Crystal record: SrHgOTe (Cmcm)

SrHgOTe was built from SrZnOTe (Cmcm; itself made from BaZnOS by substitution) by replacing Zn by Hg.

How was it computed?
The geometry is from PBE (VASP, 520 eV cutoff) under symmetry constraints. Single-point runs followed with the hybrid HSE06@PBE (GPAW) and LDA (GPAW).

Computing times, on virtual CPUs of a shared server
Method | k-points | One run
PBE (VASP) | 6×6×4 | not given
LDA (GPAW) | 6×6×4 | 9.2 min on 2 CPUs
HSE06@PBE (GPAW) | 4×4×2 | 9.1 min on 6 CPUs
One run is the wall time to compute the 8-atom cell from scratch, at fixed geometry with those k-points, plus any analysis of its bands, orbitals and charges, which differs between methods.

The cell's proportions changed by 38% as it relaxed. A machine-learned potential finds that this structure, once disturbed, distorts and gains at least 162 meV per atom. Spin-orbit coupling is left out of the properties listed below, though the crystal holds Hg and Te.

Where are the atoms?
The crystal is orthorhombic (Cmcm). Its primitive cell in extended XYZ format, in Å:
8
Lattice="2.0726 -9.5681 0 2.0726 9.5681 0 0 0 5.9227" pbc="T T T"
O 2.073 0 0
O 2.073 0 2.961
Hg 2.073 1.845 4.442
Hg 2.073 -1.845 1.481
Sr 2.073 -8.537 1.481
Sr 2.073 8.537 4.442
Te 2.073 -6.006 4.442
Te 2.073 6.006 1.481

Sr has 4 O at 2.75 Å; Hg has 2 O at 2.37 and 2 Te at 2.69 Å.

What does the calculation predict?
Property | Method and value
Band gap (eV) | PBE gives 0.16, HSE06@PBE gives 0.73, LDA gives 0.03
Formation energy (eV/atom) | PBE gives −1.061
Volume per atom (Å³) | PBE gives 29.36

The PBE gap is so narrow that the bands may be crossed or inverted. The machine-learned potential SevenNet-l3i5 has no result, as it relaxes the crystal to another structure.